Relaxed structures: CdSn3S4

Hydrostatic pressure was applied to CdSn3S4. The atoms and the lattice relaxed at each pressure.

CdSn3S4 (P4mm), at 2 GPa, relaxed in rev-vdW-DF2 (VASP):
{"group": "P4mm", "cell": {"a": 6.974, "c": 3.769}, "sites": [["Cd", "1b", 0.5, 0.5, 0.7844], ["S", "4d", 0.2483, 0.2483, 0.9821], ["Sn", "1a", 0, 0, 0.652], ["Sn", "2c", 0, 0.5, 0.3176]]}

CdSn3S4 (P4mm), at 4 GPa, relaxed in rev-vdW-DF2 (VASP):
{"group": "P4mm", "cell": {"a": 6.869, "c": 3.577}, "sites": [["Cd", "1b", 0.5, 0.5, 0.5868], ["S", "4d", 0.2601, 0.2601, 0.9982], ["Sn", "1a", 0, 0, 0.7208], ["Sn", "2c", 0, 0.5, 0.3498]]}

CdSn3S4 (P4mm), at 6 GPa, relaxed in rev-vdW-DF2 (VASP):
{"group": "P4mm", "cell": {"a": 6.818, "c": 3.519}, "sites": [["Cd", "1b", 0.5, 0.5, 0.5662], ["S", "4d", 0.2607, 0.2607, 0.999], ["Sn", "1a", 0, 0, 0.7187], ["Sn", "2c", 0, 0.5, 0.3595]]}
